Relaxed structures: HfZrNbTe6

Sheets with different numbers of (001) layers were taken from layered HfZrNbTe6, stacked as in the bulk. Indices refer to the conventional cell of the ordered crystal (Cm). Each sheet stands free in vacuum, and its atoms and in-plane lattice relaxed.

HfZrNbTe6 (Cm), relaxed in r2SCAN+rVV10 (VASP):
{"group": "Cm", "cell": {"a": 20.15, "b": 3.87, "c": 6.793, "beta": 90.08}, "sites": [["Hf", "2a", 0.4984, 0.5, 0.9988], ["Nb", "2a", 0.3321, 0, 0], ["Te", "2a", 0.0546, 0.5, 0.2622], ["Te", "2a", 0.1105, 0, 0.7361], ["Te", "2a", 0.2255, 0, 0.269], ["Te", "2a", 0.2808, 0.5, 0.7374], ["Te", "2a", 0.3867, 0.5, 0.2582], ["Te", "2a", 0.442, 0, 0.7372], ["Zr", "2a", 0.1694, 0.5, 0.0011]]}

A sheet of HfZrNbTe6 (Cm), 1 layer, relaxed in PBE+D3(BJ) (VASP):
9
Lattice="10.0447 -0.0017 0 -0.7153 3.7245 0 0 0 16.706" pbc="T T F"
Te 4.361 0.838 6.51
Te 0.698 2.065 6.53
Te 7.13 3.3 6.582
Nb 6.437 1.236 8.376
Zr 2.915 2.491 8.361
Hf 9.306 3.718 8.382
Te 2.151 0.413 10.224
Te 8.569 1.646 10.201
Te 5.08 2.907 10.193

A sheet of HfZrNbTe6 (Cm), 2 layers, relaxed in PBE+D3(BJ) (VASP):
18
Lattice="10.0244 -0.0003 0 -0.7134 3.7144 0 0 0 23.2481" pbc="T T F"
Te 4.36 0.837 6.475
Te 0.692 2.059 6.5
Te 7.1 3.289 6.558
Zr 2.916 2.486 8.334
Nb 6.421 1.233 8.377
Hf 9.275 3.707 8.351
Te 2.142 0.411 10.173
Te 8.549 1.642 10.174
Te 5.058 2.897 10.18
Te 4.348 0.835 13.074
Te 0.701 2.06 13.125
Te 7.128 3.295 13.139
Nb 6.422 1.234 14.913
Zr 2.921 2.487 14.929
Hf 9.284 3.709 14.961
Te 2.154 0.414 16.797
Te 8.54 1.64 16.779
Te 5.084 2.902 16.758

A sheet of HfZrNbTe6 (Cm), 2 layers, relaxed in r2SCAN+rVV10 (VASP):
18
Lattice="10.2501 -0.0012 0 -0.7298 3.7997 0 0 0 23.2481" pbc="T T F"
Te 4.452 0.855 6.414
Te 0.703 2.105 6.44
Te 7.262 3.365 6.491
Zr 2.974 2.541 8.231
Hf 9.483 3.791 8.24
Nb 6.561 1.26 8.261
Te 2.178 0.418 10.03
Te 8.743 1.679 10.022
Te 5.176 2.964 10.031
Te 4.452 0.855 13.225
Te 0.718 2.108 13.268
Te 7.288 3.37 13.289
Nb 6.57 1.262 15.031
Zr 2.985 2.543 15.045
Hf 9.497 3.794 15.059
Te 8.746 1.68 16.833
Te 5.202 2.969 16.828
Te 2.193 0.421 16.858
